Relaxed structures: RbCsMgBrCl3

Biaxial strain was applied to RbCsMgBrCl3 in the (001) plane. Positive strain is tensile. Indices refer to the conventional cell of the ordered crystal (I4mm). The atoms and the rest of the lattice relaxed, so that the only stress is the imposed one.

RbCsMgBrCl3 (I4mm), relaxed in HSE06 (our DFT code):
{"group": "I4mm", "cell": {"a": 5.087, "c": 17.35}, "sites": [["Br", "2a", 0, 0, 0.5092], ["Cl", "2a", 0, 0, 0.2102], ["Cl", "4b", 0, 0.5, 0.3579], ["Cs", "2a", 0, 0, 0.7147], ["Mg", "2a", 0, 0, 0.3526], ["Rb", "2a", 0, 0, 0.9936]]}

RbCsMgBrCl3 (I4mm), relaxed in PBEsol+D3(BJ)+SOC (our DFT code):
{"group": "I4mm", "cell": {"a": 4.94, "c": 16.606}, "sites": [["Br", "2a", 0, 0, 0.5124], ["Cl", "2a", 0, 0, 0.2026], ["Cl", "4b", 0, 0.5, 0.3582], ["Cs", "2a", 0, 0, 0.7152], ["Mg", "2a", 0, 0, 0.3511], ["Rb", "2a", 0, 0, 0.9984]]}

RbCsMgBrCl3 (I4mm), relaxed in SCAN+rVV10 (VASP):
{"group": "I4mm", "cell": {"a": 5.007, "c": 16.974}, "sites": [["Br", "2a", 0, 0, 0.511], ["Cl", "2a", 0, 0, 0.206], ["Cl", "4b", 0, 0.5, 0.3581], ["Cs", "2a", 0, 0, 0.7144], ["Mg", "2a", 0, 0, 0.3519], ["Rb", "2a", 0, 0, 0.9967]]}

RbCsMgBrCl3 (I4mm), relaxed in LAK (VASP):
{"group": "I4mm", "cell": {"a": 5.041, "c": 17.124}, "sites": [["Br", "2a", 0, 0, 0.5107], ["Cl", "2a", 0, 0, 0.2061], ["Cl", "4b", 0, 0.5, 0.358], ["Cs", "2a", 0, 0, 0.714], ["Mg", "2a", 0, 0, 0.3515], ["Rb", "2a", 0, 0, 0.9977]]}

RbCsMgBrCl3 (I4mm), relaxed in WC (SIESTA):
{"group": "I4mm", "cell": {"a": 5.046, "c": 16.972}, "sites": [["Br", "2a", 0, 0, 0.5109], ["Cl", "2a", 0, 0, 0.2059], ["Cl", "4b", 0, 0.5, 0.3579], ["Cs", "2a", 0, 0, 0.7167], ["Mg", "2a", 0, 0, 0.3521], ["Rb", "2a", 0, 0, 0.9946]]}

RbCsMgBrCl3 (I4mm), +1% biaxial strain in the (001) plane, relaxed in HSE06 (our DFT code):
{"group": "I4mm", "cell": {"a": 5.138, "c": 17.223}, "sites": [["Br", "2a", 0, 0, 0.509], ["Cl", "2a", 0, 0, 0.2099], ["Cl", "4b", 0, 0.5, 0.3578], ["Cs", "2a", 0, 0, 0.7156], ["Mg", "2a", 0, 0, 0.3527], ["Rb", "2a", 0, 0, 0.9933]]}

RbCsMgBrCl3 (I4mm), +1% biaxial strain in the (001) plane, relaxed in PBEsol (VASP):
{"group": "I4mm", "cell": {"a": 5.068, "c": 16.858}, "sites": [["Br", "2a", 0, 0, 0.5105], ["Cl", "2a", 0, 0, 0.2066], ["Cl", "4b", 0, 0.5, 0.3579], ["Cs", "2a", 0, 0, 0.7164], ["Mg", "2a", 0, 0, 0.3521], ["Rb", "2a", 0, 0, 0.9948]]}

RbCsMgBrCl3 (I4mm), +1% biaxial strain in the (001) plane, relaxed in r2SCAN (our DFT code):
{"group": "I4mm", "cell": {"a": 5.112, "c": 17.104}, "sites": [["Br", "2a", 0, 0, 0.5099], ["Cl", "2a", 0, 0, 0.2079], ["Cl", "4b", 0, 0.5, 0.3579], ["Cs", "2a", 0, 0, 0.7157], ["Mg", "2a", 0, 0, 0.3524], ["Rb", "2a", 0, 0, 0.9944]]}

RbCsMgBrCl3 (I4mm), +1% biaxial strain in the (001) plane, relaxed in PBEsol+D3(BJ)+SOC (our DFT code):
{"group": "I4mm", "cell": {"a": 4.988, "c": 16.517}, "sites": [["Br", "2a", 0, 0, 0.5122], ["Cl", "2a", 0, 0, 0.2026], ["Cl", "4b", 0, 0.5, 0.3581], ["Cs", "2a", 0, 0, 0.716], ["Mg", "2a", 0, 0, 0.3513], ["Rb", "2a", 0, 0, 0.9979]]}

RbCsMgBrCl3 (I4mm), +1% biaxial strain in the (001) plane, relaxed in SCAN+rVV10 (VASP):
{"group": "I4mm", "cell": {"a": 5.056, "c": 16.866}, "sites": [["Br", "2a", 0, 0, 0.5107], ["Cl", "2a", 0, 0, 0.2058], ["Cl", "4b", 0, 0.5, 0.3581], ["Cs", "2a", 0, 0, 0.7151], ["Mg", "2a", 0, 0, 0.3521], ["Rb", "2a", 0, 0, 0.9962]]}

RbCsMgBrCl3 (I4mm), +1% biaxial strain in the (001) plane, relaxed in LAK (VASP):
{"group": "I4mm", "cell": {"a": 5.091, "c": 17.006}, "sites": [["Br", "2a", 0, 0, 0.5104], ["Cl", "2a", 0, 0, 0.206], ["Cl", "4b", 0, 0.5, 0.358], ["Cs", "2a", 0, 0, 0.7148], ["Mg", "2a", 0, 0, 0.3517], ["Rb", "2a", 0, 0, 0.9972]]}

RbCsMgBrCl3 (I4mm), +2% biaxial strain in the (001) plane, relaxed in HSE06 (our DFT code):
{"group": "I4mm", "cell": {"a": 5.189, "c": 17.104}, "sites": [["Br", "2a", 0, 0, 0.5089], ["Cl", "2a", 0, 0, 0.2096], ["Cl", "4b", 0, 0.5, 0.3578], ["Cs", "2a", 0, 0, 0.7164], ["Mg", "2a", 0, 0, 0.3528], ["Rb", "2a", 0, 0, 0.9929]]}

RbCsMgBrCl3 (I4mm), +2% biaxial strain in the (001) plane, relaxed in PBEsol (VASP):
{"group": "I4mm", "cell": {"a": 5.118, "c": 16.753}, "sites": [["Br", "2a", 0, 0, 0.5104], ["Cl", "2a", 0, 0, 0.2063], ["Cl", "4b", 0, 0.5, 0.3578], ["Cs", "2a", 0, 0, 0.7172], ["Mg", "2a", 0, 0, 0.3522], ["Rb", "2a", 0, 0, 0.9943]]}

RbCsMgBrCl3 (I4mm), +2% biaxial strain in the (001) plane, relaxed in r2SCAN (our DFT code):
{"group": "I4mm", "cell": {"a": 5.163, "c": 16.996}, "sites": [["Br", "2a", 0, 0, 0.5097], ["Cl", "2a", 0, 0, 0.2077], ["Cl", "4b", 0, 0.5, 0.3578], ["Cs", "2a", 0, 0, 0.7165], ["Mg", "2a", 0, 0, 0.3525], ["Rb", "2a", 0, 0, 0.994]]}

RbCsMgBrCl3 (I4mm), +2% biaxial strain in the (001) plane, relaxed in PBEsol+D3(BJ)+SOC (our DFT code):
{"group": "I4mm", "cell": {"a": 5.038, "c": 16.427}, "sites": [["Br", "2a", 0, 0, 0.5121], ["Cl", "2a", 0, 0, 0.2025], ["Cl", "4b", 0, 0.5, 0.358], ["Cs", "2a", 0, 0, 0.7168], ["Mg", "2a", 0, 0, 0.3514], ["Rb", "2a", 0, 0, 0.9973]]}

RbCsMgBrCl3 (I4mm), +2% biaxial strain in the (001) plane, relaxed in SCAN+rVV10 (VASP):
{"group": "I4mm", "cell": {"a": 5.106, "c": 16.758}, "sites": [["Br", "2a", 0, 0, 0.5105], ["Cl", "2a", 0, 0, 0.2056], ["Cl", "4b", 0, 0.5, 0.358], ["Cs", "2a", 0, 0, 0.7161], ["Mg", "2a", 0, 0, 0.3521], ["Rb", "2a", 0, 0, 0.9957]]}

RbCsMgBrCl3 (I4mm), +2% biaxial strain in the (001) plane, relaxed in LAK (VASP):
{"group": "I4mm", "cell": {"a": 5.142, "c": 16.895}, "sites": [["Br", "2a", 0, 0, 0.5102], ["Cl", "2a", 0, 0, 0.2059], ["Cl", "4b", 0, 0.5, 0.3579], ["Cs", "2a", 0, 0, 0.7156], ["Mg", "2a", 0, 0, 0.3518], ["Rb", "2a", 0, 0, 0.9967]]}

RbCsMgBrCl3 (I4mm), +3% biaxial strain in the (001) plane, relaxed in HSE06 (our DFT code):
{"group": "I4mm", "cell": {"a": 5.24, "c": 16.991}, "sites": [["Br", "2a", 0, 0, 0.5087], ["Cl", "2a", 0, 0, 0.2093], ["Cl", "4b", 0, 0.5, 0.3577], ["Cs", "2a", 0, 0, 0.7172], ["Mg", "2a", 0, 0, 0.3528], ["Rb", "2a", 0, 0, 0.9925]]}

RbCsMgBrCl3 (I4mm), +3% biaxial strain in the (001) plane, relaxed in PBEsol (VASP):
{"group": "I4mm", "cell": {"a": 5.168, "c": 16.653}, "sites": [["Br", "2a", 0, 0, 0.5103], ["Cl", "2a", 0, 0, 0.2061], ["Cl", "4b", 0, 0.5, 0.3578], ["Cs", "2a", 0, 0, 0.718], ["Mg", "2a", 0, 0, 0.3522], ["Rb", "2a", 0, 0, 0.9939]]}

RbCsMgBrCl3 (I4mm), +3% biaxial strain in the (001) plane, relaxed in r2SCAN (our DFT code):
{"group": "I4mm", "cell": {"a": 5.214, "c": 16.893}, "sites": [["Br", "2a", 0, 0, 0.5096], ["Cl", "2a", 0, 0, 0.2076], ["Cl", "4b", 0, 0.5, 0.3578], ["Cs", "2a", 0, 0, 0.7173], ["Mg", "2a", 0, 0, 0.3525], ["Rb", "2a", 0, 0, 0.9935]]}

RbCsMgBrCl3 (I4mm), +3% biaxial strain in the (001) plane, relaxed in PBEsol+D3(BJ)+SOC (our DFT code):
{"group": "I4mm", "cell": {"a": 5.087, "c": 16.339}, "sites": [["Br", "2a", 0, 0, 0.512], ["Cl", "2a", 0, 0, 0.2024], ["Cl", "4b", 0, 0.5, 0.3579], ["Cs", "2a", 0, 0, 0.7176], ["Mg", "2a", 0, 0, 0.3515], ["Rb", "2a", 0, 0, 0.9967]]}

RbCsMgBrCl3 (I4mm), +3% biaxial strain in the (001) plane, relaxed in SCAN+rVV10 (VASP):
{"group": "I4mm", "cell": {"a": 5.156, "c": 16.662}, "sites": [["Br", "2a", 0, 0, 0.5103], ["Cl", "2a", 0, 0, 0.2055], ["Cl", "4b", 0, 0.5, 0.358], ["Cs", "2a", 0, 0, 0.717], ["Mg", "2a", 0, 0, 0.3521], ["Rb", "2a", 0, 0, 0.9951]]}

RbCsMgBrCl3 (I4mm), +3% biaxial strain in the (001) plane, relaxed in LAK (VASP):
{"group": "I4mm", "cell": {"a": 5.192, "c": 16.786}, "sites": [["Br", "2a", 0, 0, 0.51], ["Cl", "2a", 0, 0, 0.2058], ["Cl", "4b", 0, 0.5, 0.3579], ["Cs", "2a", 0, 0, 0.7165], ["Mg", "2a", 0, 0, 0.3519], ["Rb", "2a", 0, 0, 0.9962]]}

RbCsMgBrCl3 (I4mm), +3% biaxial strain in the (001) plane, relaxed in WC (SIESTA):
{"group": "I4mm", "cell": {"a": 5.197, "c": 16.674}, "sites": [["Br", "2a", 0, 0, 0.5107], ["Cl", "2a", 0, 0, 0.2052], ["Cl", "4b", 0, 0.5, 0.3577], ["Cs", "2a", 0, 0, 0.719], ["Mg", "2a", 0, 0, 0.3522], ["Rb", "2a", 0, 0, 0.9935]]}

RbCsMgBrCl3 (I4mm), +3% biaxial strain in the (001) plane, other dimensions held, relaxed in HSE06 (our DFT code):
{"group": "I4mm", "cell": {"a": 5.24, "c": 17.354}, "sites": [["Br", "2a", 0, 0, 0.5075], ["Cl", "2a", 0, 0, 0.213], ["Cl", "4b", 0, 0.5, 0.358], ["Cs", "2a", 0, 0, 0.7171], ["Mg", "2a", 0, 0, 0.3536], ["Rb", "2a", 0, 0, 0.9889]]}

RbCsMgBrCl3 (I4mm), +3% biaxial strain in the (001) plane, other dimensions held, relaxed in PBEsol (VASP):
{"group": "I4mm", "cell": {"a": 5.168, "c": 16.967}, "sites": [["Br", "2a", 0, 0, 0.5092], ["Cl", "2a", 0, 0, 0.2092], ["Cl", "4b", 0, 0.5, 0.3579], ["Cs", "2a", 0, 0, 0.7178], ["Mg", "2a", 0, 0, 0.3529], ["Rb", "2a", 0, 0, 0.9912]]}

RbCsMgBrCl3 (I4mm), +3% biaxial strain in the (001) plane, other dimensions held, relaxed in r2SCAN (our DFT code):
{"group": "I4mm", "cell": {"a": 5.214, "c": 17.217}, "sites": [["Br", "2a", 0, 0, 0.5085], ["Cl", "2a", 0, 0, 0.2107], ["Cl", "4b", 0, 0.5, 0.3579], ["Cs", "2a", 0, 0, 0.7171], ["Mg", "2a", 0, 0, 0.3531], ["Rb", "2a", 0, 0, 0.9908]]}

RbCsMgBrCl3 (I4mm), +3% biaxial strain in the (001) plane, other dimensions held, relaxed in PBEsol+D3(BJ)+SOC (our DFT code):
{"group": "I4mm", "cell": {"a": 5.087, "c": 16.608}, "sites": [["Br", "2a", 0, 0, 0.5112], ["Cl", "2a", 0, 0, 0.2046], ["Cl", "4b", 0, 0.5, 0.3579], ["Cs", "2a", 0, 0, 0.717], ["Mg", "2a", 0, 0, 0.3518], ["Rb", "2a", 0, 0, 0.9957]]}

RbCsMgBrCl3 (I4mm), +3% biaxial strain in the (001) plane, other dimensions held, relaxed in SCAN+rVV10 (VASP):
{"group": "I4mm", "cell": {"a": 5.156, "c": 16.974}, "sites": [["Br", "2a", 0, 0, 0.5095], ["Cl", "2a", 0, 0, 0.2078], ["Cl", "4b", 0, 0.5, 0.3579], ["Cs", "2a", 0, 0, 0.7169], ["Mg", "2a", 0, 0, 0.3522], ["Rb", "2a", 0, 0, 0.9939]]}

RbCsMgBrCl3 (I4mm), +3% biaxial strain in the (001) plane, other dimensions held, relaxed in LAK (VASP):
{"group": "I4mm", "cell": {"a": 5.192, "c": 17.123}, "sites": [["Br", "2a", 0, 0, 0.5092], ["Cl", "2a", 0, 0, 0.2088], ["Cl", "4b", 0, 0.5, 0.3579], ["Cs", "2a", 0, 0, 0.716], ["Mg", "2a", 0, 0, 0.3525], ["Rb", "2a", 0, 0, 0.9938]]}
